Relaxed structures: C28H18N2O2

Hydrostatic pressure was applied to C28H18N2O2. The atoms and the lattice relaxed at each pressure.

C28H18N2O2 (P21/c), at 6 GPa, relaxed in r2SCAN+D4:
{"group": "P2_1/c", "cell": {"a": 20.694, "b": 6.102, "c": 5.962, "beta": 91.07}, "sites": [["C", "4e", 0.0325, 0.503, 0.4903], ["C", "4e", 0.0794, 0.0438, 0.1721], ["C", "4e", 0.1302, 0.5261, 0.3421], ["C", "4e", 0.1416, 0.0357, 0.0661], ["C", "4e", 0.1811, 0.5664, 0.2014], ["C", "4e", 0.2037, 0.0557, 0.1521], ["C", "4e", 0.2428, 0.5527, 0.2921], ["C", "4e", 0.2556, 0.0036, 0.0173], ["C", "4e", 0.3217, 0.5002, 0.6084], ["C", "4e", 0.3363, 0.0807, 0.3221], ["C", "4e", 0.3722, 0.587, 0.4849], ["C", "4e", 0.3991, 0.0848, 0.4064], ["C", "4e", 0.4344, 0.5873, 0.571], ["C", "4e", 0.4488, 0.004, 0.2781], ["H", "4e", 0.0449, 0.5497, 0.1441], ["H", "4e", 0.1727, 0.6139, 0.0296], ["H", "4e", 0.2107, 0.1049, 0.3243], ["H", "4e", 0.2826, 0.5892, 0.1842], ["H", "4e", 0.2984, 0.1453, 0.4237], ["H", "4e", 0.3637, 0.6557, 0.3206], ["H", "4e", 0.4084, 0.15, 0.5723], ["H", "4e", 0.4724, 0.6585, 0.4743], ["H", "4e", 0.4983, 0.0083, 0.3375], ["N", "4e", 0.0651, 0.5501, 0.3002], ["O", "4e", 0.0656, 0.0722, 0.37]]}
